Relaxed structures: Y2Sc3InN6

In Y2Sc3InN6, one N atom in 12 (next to 4 Sc and 2 Y) was replaced by C, O or As. All runs used one cell of 24 atoms, in which the atoms and the lattice relaxed.

Y2Sc3InN6 (P2/m), relaxed in r2SCAN+D3(BJ):
{"group": "P2/m", "cell": {"a": 5.717, "b": 3.295, "c": 8.011, "beta": 90.04}, "sites": [["In", "1a", 0, 0, 0], ["N", "1c", 0, 0, 0.5], ["N", "1h", 0.5, 0.5, 0.5], ["N", "2m", 0.3524, 0, 0.1622], ["N", "2n", 0.1815, 0.5, 0.8324], ["Sc", "1e", 0.5, 0.5, 0], ["Sc", "2m", 0.3371, 0, 0.6703], ["Y", "2n", 0.1672, 0.5, 0.3295]]}

C substituting for N (next to 4 Sc and 2 Y) in Y2Sc3InN6 (P2/m), 1 in 12, relaxed in r2SCAN:
{"group": "C2/m", "cell": {"a": 11.496, "b": 6.627, "c": 9.911, "beta": 125.31}, "sites": [["C", "2c", 0, 0, 0.5], ["In", "4g", 0, 0.2525, 0], ["N", "2d", 0, 0.5, 0.5], ["N", "4f", 0.25, 0.25, 0.5], ["N", "4i", 0.1727, 0.5, 0.1656], ["N", "4i", 0.174, 0, 0.1672], ["N", "8j", 0.0952, 0.2506, 0.839], ["Sc", "4i", 0.2494, 0.5, 0.001], ["Sc", "8j", 0.167, 0.2506, 0.6714], ["Y", "4i", 0.0815, 0, 0.3258], ["Y", "4i", 0.0819, 0.5, 0.3312]]}

C substituting for N (next to 4 Sc and 2 Y) in Y2Sc3InN6 (P2/m), 1 in 12, relaxed in PBEsol:
{"group": "C2/m", "cell": {"a": 11.424, "b": 6.584, "c": 9.842, "beta": 125.34}, "sites": [["C", "2c", 0, 0, 0.5], ["In", "4g", 0, 0.2524, 0], ["N", "2d", 0, 0.5, 0.5], ["N", "4f", 0.25, 0.25, 0.5], ["N", "4i", 0.1739, 0.5, 0.1668], ["N", "4i", 0.1751, 0, 0.1682], ["N", "8j", 0.0957, 0.2506, 0.8386], ["Sc", "4i", 0.2494, 0.5, 0.001], ["Sc", "8j", 0.1669, 0.2508, 0.6707], ["Y", "4i", 0.0813, 0, 0.3256], ["Y", "4i", 0.0817, 0.5, 0.3306]]}

C substituting for N (next to 4 Sc and 2 Y) in Y2Sc3InN6 (P2/m), 1 in 12, relaxed in r2SCAN+D3(BJ):
{"group": "C2/m", "cell": {"a": 11.451, "b": 6.603, "c": 9.871, "beta": 125.29}, "sites": [["C", "2c", 0, 0, 0.5], ["In", "4g", 0, 0.2524, 0], ["N", "2d", 0, 0.5, 0.5], ["N", "4f", 0.25, 0.25, 0.5], ["N", "4i", 0.1728, 0.5, 0.1657], ["N", "4i", 0.174, 0, 0.1672], ["N", "8j", 0.0953, 0.2506, 0.8392], ["Sc", "4i", 0.2494, 0.5, 0.0011], ["Sc", "8j", 0.1671, 0.2507, 0.6712], ["Y", "4i", 0.0814, 0, 0.3257], ["Y", "4i", 0.0818, 0.5, 0.3309]]}

O substituting for N (next to 4 Sc and 2 Y) in Y2Sc3InN6 (P2/m), 1 in 12, relaxed in r2SCAN:
{"group": "C2/m", "cell": {"a": 11.433, "b": 6.62, "c": 9.828, "beta": 125.15}, "sites": [["In", "4g", 0, 0.2511, 0], ["N", "2d", 0, 0.5, 0.5], ["N", "4f", 0.25, 0.25, 0.5], ["N", "4i", 0.175, 0, 0.1699], ["N", "4i", 0.1756, 0.5, 0.1679], ["N", "8j", 0.0947, 0.2485, 0.8376], ["O", "2c", 0, 0, 0.5], ["Sc", "4i", 0.2497, 0, 0.9975], ["Sc", "8j", 0.1711, 0.2576, 0.6743], ["Y", "4i", 0.0806, 0, 0.3306], ["Y", "4i", 0.0811, 0.5, 0.3299]]}

O substituting for N (next to 4 Sc and 2 Y) in Y2Sc3InN6 (P2/m), 1 in 12, relaxed in PBEsol:
{"group": "C2/m", "cell": {"a": 11.365, "b": 6.578, "c": 9.762, "beta": 125.2}, "sites": [["In", "4g", 0, 0.2509, 0], ["N", "2d", 0, 0.5, 0.5], ["N", "4f", 0.25, 0.25, 0.5], ["N", "4i", 0.176, 0, 0.1709], ["N", "4i", 0.177, 0.5, 0.1692], ["N", "8j", 0.0952, 0.2485, 0.8373], ["O", "2c", 0, 0, 0.5], ["Sc", "4i", 0.2498, 0, 0.9976], ["Sc", "8j", 0.1707, 0.2573, 0.6736], ["Y", "4i", 0.0804, 0, 0.3302], ["Y", "4i", 0.0809, 0.5, 0.3293]]}

O substituting for N (next to 4 Sc and 2 Y) in Y2Sc3InN6 (P2/m), 1 in 12, relaxed in r2SCAN+D3(BJ):
{"group": "C2/m", "cell": {"a": 11.391, "b": 6.595, "c": 9.792, "beta": 125.16}, "sites": [["In", "4g", 0, 0.251, 0], ["N", "2d", 0, 0.5, 0.5], ["N", "4f", 0.25, 0.25, 0.5], ["N", "4i", 0.1749, 0, 0.1698], ["N", "4i", 0.1757, 0.5, 0.1681], ["N", "8j", 0.0947, 0.2485, 0.8378], ["O", "2c", 0, 0, 0.5], ["Sc", "4i", 0.2498, 0, 0.9976], ["Sc", "8j", 0.1709, 0.2573, 0.674], ["Y", "4i", 0.0805, 0, 0.3304], ["Y", "4i", 0.081, 0.5, 0.3297]]}

As substituting for N (next to 4 Sc and 2 Y) in Y2Sc3InN6 (P2/m), 1 in 12, relaxed in r2SCAN:
{"group": "C2/m", "cell": {"a": 11.722, "b": 6.718, "c": 10.023, "beta": 125.08}, "sites": [["As", "2c", 0, 0, 0.5], ["In", "4g", 0, 0.2403, 0], ["N", "2d", 0, 0.5, 0.5], ["N", "4f", 0.25, 0.25, 0.5], ["N", "4i", 0.0075, 0, 0.8369], ["N", "4i", 0.0134, 0.5, 0.8409], ["N", "8j", 0.2453, 0.2529, 0.8406], ["Sc", "4i", 0.2441, 0, 0.997], ["Sc", "8j", 0.0115, 0.2643, 0.6854], ["Y", "4i", 0.2293, 0.5, 0.3146], ["Y", "4i", 0.2493, 0.5, 0.6627]]}

As substituting for N (next to 4 Sc and 2 Y) in Y2Sc3InN6 (P2/m), 1 in 12, relaxed in PBEsol:
{"group": "C2/m", "cell": {"a": 11.641, "b": 6.676, "c": 9.949, "beta": 125.12}, "sites": [["As", "2c", 0, 0, 0.5], ["In", "4g", 0, 0.2405, 0], ["N", "2d", 0, 0.5, 0.5], ["N", "4f", 0.25, 0.25, 0.5], ["N", "4i", 0.0072, 0, 0.8352], ["N", "4i", 0.0138, 0.5, 0.841], ["N", "8j", 0.2444, 0.253, 0.84], ["Sc", "4i", 0.244, 0, 0.9971], ["Sc", "8j", 0.0106, 0.2645, 0.6847], ["Y", "4i", 0.229, 0.5, 0.3136], ["Y", "4i", 0.2495, 0.5, 0.6634]]}

As substituting for N (next to 4 Sc and 2 Y) in Y2Sc3InN6 (P2/m), 1 in 12, relaxed in r2SCAN+D3(BJ):
{"group": "C2/m", "cell": {"a": 11.673, "b": 6.692, "c": 9.985, "beta": 125.11}, "sites": [["As", "2c", 0, 0, 0.5], ["In", "4g", 0, 0.2406, 0], ["N", "2d", 0, 0.5, 0.5], ["N", "4f", 0.25, 0.25, 0.5], ["N", "4i", 0.0073, 0, 0.8365], ["N", "4i", 0.0136, 0.5, 0.8413], ["N", "8j", 0.2454, 0.2529, 0.8407], ["Sc", "4i", 0.2442, 0, 0.9969], ["Sc", "8j", 0.0109, 0.2642, 0.6851], ["Y", "4i", 0.2292, 0.5, 0.3143], ["Y", "4i", 0.2494, 0.5, 0.6631]]}
